Relaxed structures: FePt

One point defect at a time was put into FePt: Pt vacancy; Fe-on-Pt antisite. The perfect cell has 32 atoms. Its lattice was held, and the atoms relaxed.

A neutral Pt vacancy in FePt (P4/mmm), 32-atom cell, spin-polarized, relaxed in PBEsol (VASP):
{"group": "I4/mmm", "cell": {"a": 7.601, "c": 14.847}, "sites": [["Fe", "16n", 0, 0.2485, 0.3771], ["Fe", "16n", 0, 0.2489, 0.1251], ["Pt", "2a", 0, 0, 0], ["Pt", "4c", 0, 0.5, 0], ["Pt", "4d", 0, 0.5, 0.25], ["Pt", "4e", 0, 0, 0.254], ["Pt", "8f", 0.25, 0.25, 0.25], ["Pt", "8h", 0.2445, 0.2445, 0.5]]}

A neutral Fe-on-Pt antisite in FePt (P4/mmm), 32-atom cell, spin-polarized, relaxed in PBEsol (VASP):
{"group": "I4/mmm", "cell": {"a": 7.601, "c": 14.847}, "sites": [["Fe", "2b", 0, 0, 0.5], ["Fe", "16n", 0, 0.2465, 0.3754], ["Fe", "16n", 0, 0.25, 0.1245], ["Pt", "2a", 0, 0, 0], ["Pt", "4c", 0, 0.5, 0], ["Pt", "4d", 0, 0.5, 0.25], ["Pt", "4e", 0, 0, 0.2493], ["Pt", "8f", 0.25, 0.25, 0.25], ["Pt", "8h", 0.2458, 0.2458, 0.5]]}
